Relaxed structures: Ti6RuFe

The outermost plane of Fe on both faces of a (100) film of Ti6RuFe was replaced by Mn, Co or Ni. The film has 40 atoms in its cell. They relaxed, at the in-plane lattice that an earlier step gave it.

A (100) film of Ti6RuFe, about 11 Å thick ({110} on the underlying tetragonal axes), relaxed in PBEsol:
40
Lattice="13.3258 0 0 0 4.2295 0 0 0 21.4623" pbc="T T F"
Ti 5.29 0 6.511
Ti 8.036 0 6.511
Ti 1.406 0 6.561
Ti 11.92 0 6.561
Ru 0 2.115 6.605
Ti 3.354 2.115 6.63
Ti 9.972 2.115 6.63
Fe 6.663 2.115 6.705
Ti 3.324 0 8.524
Ti 10.002 0 8.524
Fe 0 0 8.582
Ru 6.663 0 8.627
Ti 1.51 2.115 8.604
Ti 5.157 2.115 8.612
Ti 8.169 2.115 8.612
Ti 11.816 2.115 8.604
Ti 1.509 0 10.731
Ti 5.159 0 10.731
Ti 8.167 0 10.731
Ti 11.817 0 10.731
Ru 0 2.115 10.731
Ti 3.332 2.115 10.731
Fe 6.663 2.115 10.731
Ti 9.994 2.115 10.731
Ru 6.663 0 12.836
Ti 5.157 2.115 12.85
Ti 8.169 2.115 12.85
Fe 0 0 12.88
Ti 3.324 0 12.939
Ti 10.002 0 12.939
Ti 1.51 2.115 12.859
Ti 11.816 2.115 12.859
Ti 3.354 2.115 14.832
Fe 6.663 2.115 14.757
Ti 9.972 2.115 14.832
Ti 1.406 0 14.901
Ti 11.92 0 14.901
Ru 0 2.115 14.857
Ti 5.29 0 14.952
Ti 8.036 0 14.952

A (100) film of Ti6RuFe, about 11 Å thick ({110} on the underlying tetragonal axes), relaxed in r2SCAN:
40
Lattice="13.3258 0 0 0 4.2295 0 0 0 21.4623" pbc="T T F"
Ti 5.297 0 6.425
Ti 8.028 0 6.425
Ti 1.409 0 6.475
Ti 11.917 0 6.475
Ru 0 2.115 6.539
Ti 3.36 2.115 6.542
Ti 9.966 2.115 6.542
Fe 6.663 2.115 6.637
Ti 3.318 0 8.458
Ti 10.008 0 8.458
Fe 0 0 8.551
Ru 6.663 0 8.588
Ti 1.507 2.115 8.56
Ti 5.158 2.115 8.564
Ti 8.168 2.115 8.564
Ti 11.819 2.115 8.56
Ti 1.509 0 10.731
Ti 5.169 0 10.731
Ti 8.156 0 10.731
Ti 11.817 0 10.731
Ru 0 2.115 10.731
Ti 3.331 2.115 10.731
Fe 6.663 2.115 10.731
Ti 9.995 2.115 10.731
Fe 0 0 12.911
Ru 6.663 0 12.874
Ti 1.507 2.115 12.902
Ti 5.158 2.115 12.898
Ti 8.168 2.115 12.898
Ti 11.819 2.115 12.902
Ti 3.318 0 13.005
Ti 10.008 0 13.005
Fe 6.663 2.115 14.825
Ru 0 2.115 14.923
Ti 3.36 2.115 14.92
Ti 9.966 2.115 14.92
Ti 1.409 0 14.987
Ti 5.297 0 15.037
Ti 8.028 0 15.037
Ti 11.917 0 14.987

A (100) film of Ti6RuFe, about 11 Å thick ({110} on the underlying tetragonal axes), with Mn for the outermost Fe, relaxed in PBEsol:
40
Lattice="13.3258 0 0 0 4.2295 0 0 0 21.4417" pbc="T T F"
Ti 1.405 0 6.549
Ti 5.282 0 6.505
Ti 8.044 0 6.505
Ti 11.921 0 6.549
Ru 0 2.115 6.595
Ti 3.36 2.115 6.612
Mn 6.663 2.115 6.648
Ti 9.966 2.115 6.612
Ti 3.318 0 8.519
Ti 10.008 0 8.519
Fe 0 0 8.571
Ru 6.663 0 8.624
Ti 1.51 2.115 8.593
Ti 5.164 2.115 8.597
Ti 8.162 2.115 8.597
Ti 11.816 2.115 8.593
Ti 1.509 0 10.721
Ti 5.163 0 10.721
Ti 8.163 0 10.721
Ti 11.817 0 10.721
Ru 0 2.115 10.721
Ti 3.332 2.115 10.721
Fe 6.663 2.115 10.721
Ti 9.994 2.115 10.721
Ru 6.663 0 12.817
Ti 1.51 2.115 12.849
Ti 5.164 2.115 12.844
Ti 8.162 2.115 12.844
Ti 11.816 2.115 12.849
Fe 0 0 12.871
Ti 3.318 0 12.923
Ti 10.008 0 12.923
Ru 0 2.115 14.847
Ti 3.36 2.115 14.829
Mn 6.663 2.115 14.794
Ti 9.966 2.115 14.829
Ti 1.405 0 14.893
Ti 5.282 0 14.936
Ti 8.044 0 14.936
Ti 11.921 0 14.893

A (100) film of Ti6RuFe, about 11 Å thick ({110} on the underlying tetragonal axes), with Mn for the outermost Fe, relaxed in r2SCAN:
40
Lattice="13.3258 0 0 0 4.2295 0 0 0 21.4417" pbc="T T F"
Ti 5.283 0 6.424
Ti 8.043 0 6.424
Ti 1.406 0 6.463
Ti 11.92 0 6.463
Ru 0 2.115 6.527
Ti 3.362 2.115 6.521
Ti 9.964 2.115 6.521
Mn 6.663 2.115 6.572
Ti 3.311 0 8.45
Ti 10.015 0 8.45
Fe 0 0 8.539
Ti 1.507 2.115 8.55
Ti 5.165 2.115 8.544
Ti 8.161 2.115 8.544
Ti 11.819 2.115 8.55
Ru 6.663 0 8.587
Ti 1.509 0 10.721
Ti 5.174 0 10.721
Ti 8.152 0 10.721
Ti 11.816 0 10.721
Ru 0 2.115 10.721
Ti 3.328 2.115 10.721
Fe 6.663 2.115 10.721
Ti 9.997 2.115 10.721
Fe 0 0 12.903
Ru 6.663 0 12.854
Ti 1.507 2.115 12.892
Ti 5.165 2.115 12.898
Ti 8.161 2.115 12.898
Ti 11.819 2.115 12.892
Ti 3.311 0 12.992
Ti 10.015 0 12.992
Ru 0 2.115 14.915
Ti 3.362 2.115 14.921
Mn 6.663 2.115 14.87
Ti 9.964 2.115 14.921
Ti 1.406 0 14.978
Ti 5.283 0 15.017
Ti 8.043 0 15.017
Ti 11.92 0 14.978

A (100) film of Ti6RuFe, about 11 Å thick ({110} on the underlying tetragonal axes), with Co for the outermost Fe, relaxed in PBEsol:
40
Lattice="13.3258 0 0 0 4.2295 0 0 0 21.4417" pbc="T T F"
Ti 5.278 0 6.508
Ti 8.047 0 6.508
Ti 1.406 0 6.55
Ti 11.92 0 6.55
Ru 0 2.115 6.594
Ti 3.347 2.115 6.626
Ti 9.979 2.115 6.626
Co 6.663 2.115 6.711
Ti 3.331 0 8.507
Ti 9.994 0 8.507
Fe 0 0 8.569
Ru 6.663 0 8.606
Ti 1.509 2.115 8.593
Ti 5.145 2.115 8.616
Ti 8.181 2.115 8.616
Ti 11.817 2.115 8.593
Ti 1.503 0 10.721
Ti 5.15 0 10.721
Ti 8.176 0 10.721
Ti 11.822 0 10.721
Ru 0 2.115 10.721
Ti 3.33 2.115 10.721
Fe 6.663 2.115 10.721
Ti 9.996 2.115 10.721
Ru 6.663 0 12.836
Ti 1.509 2.115 12.849
Ti 5.145 2.115 12.826
Ti 8.181 2.115 12.826
Ti 11.817 2.115 12.849
Fe 0 0 12.872
Ti 3.331 0 12.935
Ti 9.994 0 12.935
Co 6.663 2.115 14.731
Ru 0 2.115 14.848
Ti 3.347 2.115 14.815
Ti 9.979 2.115 14.815
Ti 1.406 0 14.891
Ti 5.278 0 14.934
Ti 8.047 0 14.934
Ti 11.92 0 14.891

A (100) film of Ti6RuFe, about 11 Å thick ({110} on the underlying tetragonal axes), with Co for the outermost Fe, relaxed in r2SCAN:
40
Lattice="13.3258 0 0 0 4.2295 0 0 0 21.4417" pbc="T T F"
Ti 5.286 0 6.424
Ti 8.04 0 6.424
Ti 1.41 0 6.466
Ti 11.916 0 6.466
Ru 0 2.115 6.526
Ti 3.354 2.115 6.539
Ti 9.972 2.115 6.539
Co 6.663 2.115 6.648
Ti 3.326 0 8.44
Ti 10 0 8.44
Fe 0 0 8.54
Ti 1.506 2.115 8.548
Ti 11.82 2.115 8.548
Ru 6.663 0 8.57
Ti 5.145 2.115 8.572
Ti 8.181 2.115 8.572
Ti 1.502 0 10.721
Ti 5.16 0 10.721
Ti 8.166 0 10.721
Ti 11.824 0 10.721
Ru 0 2.115 10.721
Ti 3.333 2.115 10.721
Fe 6.663 2.115 10.721
Ti 9.993 2.115 10.721
Fe 0 0 12.901
Ru 6.663 0 12.871
Ti 1.506 2.115 12.894
Ti 5.145 2.115 12.87
Ti 8.181 2.115 12.87
Ti 11.82 2.115 12.894
Ti 3.326 0 13.001
Ti 10 0 13.001
Co 6.663 2.115 14.794
Ru 0 2.115 14.916
Ti 3.354 2.115 14.903
Ti 9.972 2.115 14.903
Ti 1.41 0 14.976
Ti 5.286 0 15.017
Ti 8.04 0 15.017
Ti 11.916 0 14.976

A (100) film of Ti6RuFe, about 11 Å thick ({110} on the underlying tetragonal axes), with Ni for the outermost Fe, relaxed in PBEsol:
40
Lattice="13.3258 0 0 0 4.2295 0 0 0 21.4417" pbc="T T F"
Ti 1.404 0 6.547
Ti 5.242 0 6.528
Ti 8.084 0 6.528
Ti 11.922 0 6.547
Ru 0 2.115 6.595
Ti 3.332 2.115 6.63
Ti 9.994 2.115 6.63
Ni 6.663 2.115 6.666
Ti 3.329 0 8.508
Ti 9.997 0 8.508
Fe 0 0 8.567
Ru 6.663 0 8.587
Ti 1.506 2.115 8.597
Ti 5.132 2.115 8.626
Ti 8.193 2.115 8.626
Ti 11.82 2.115 8.597
Ti 1.501 0 10.721
Ti 5.145 0 10.721
Ti 8.181 0 10.721
Ti 11.825 0 10.721
Ru 0 2.115 10.721
Ti 3.327 2.115 10.721
Fe 6.663 2.115 10.721
Ti 9.998 2.115 10.721
Ti 1.506 2.115 12.844
Ti 5.132 2.115 12.816
Ti 8.193 2.115 12.816
Ti 11.82 2.115 12.844
Fe 0 0 12.874
Ti 3.329 0 12.934
Ru 6.663 0 12.854
Ti 9.997 0 12.934
Ru 0 2.115 14.846
Ti 3.332 2.115 14.812
Ni 6.663 2.115 14.776
Ti 9.994 2.115 14.812
Ti 1.404 0 14.895
Ti 5.242 0 14.914
Ti 8.084 0 14.914
Ti 11.922 0 14.895

A (100) film of Ti6RuFe, about 11 Å thick ({110} on the underlying tetragonal axes), with Ni for the outermost Fe, relaxed in r2SCAN:
40
Lattice="13.3258 0 0 0 4.2295 0 0 0 21.4417" pbc="T T F"
Ti 5.248 0 6.448
Ti 8.078 0 6.448
Ti 1.409 0 6.461
Ti 11.917 0 6.461
Ru 0 2.115 6.529
Ti 3.336 2.115 6.543
Ti 9.989 2.115 6.543
Ni 6.663 2.115 6.605
Ti 3.325 0 8.441
Ti 10.001 0 8.441
Fe 0 0 8.54
Ru 6.663 0 8.552
Ti 1.501 2.115 8.551
Ti 5.132 2.115 8.585
Ti 8.194 2.115 8.585
Ti 11.825 2.115 8.551
Ti 1.497 0 10.721
Ti 5.152 0 10.721
Ti 8.173 0 10.721
Ti 11.829 0 10.721
Ru 0 2.115 10.721
Ti 3.335 2.115 10.721
Fe 6.663 2.115 10.721
Ti 9.991 2.115 10.721
Fe 0 0 12.902
Ru 6.663 0 12.89
Ti 1.501 2.115 12.89
Ti 5.132 2.115 12.857
Ti 8.194 2.115 12.857
Ti 11.825 2.115 12.89
Ti 3.325 0 13.001
Ti 10.001 0 13.001
Ni 6.663 2.115 14.836
Ru 0 2.115 14.913
Ti 3.336 2.115 14.898
Ti 9.989 2.115 14.898
Ti 1.409 0 14.981
Ti 5.248 0 14.993
Ti 8.078 0 14.993
Ti 11.917 0 14.981
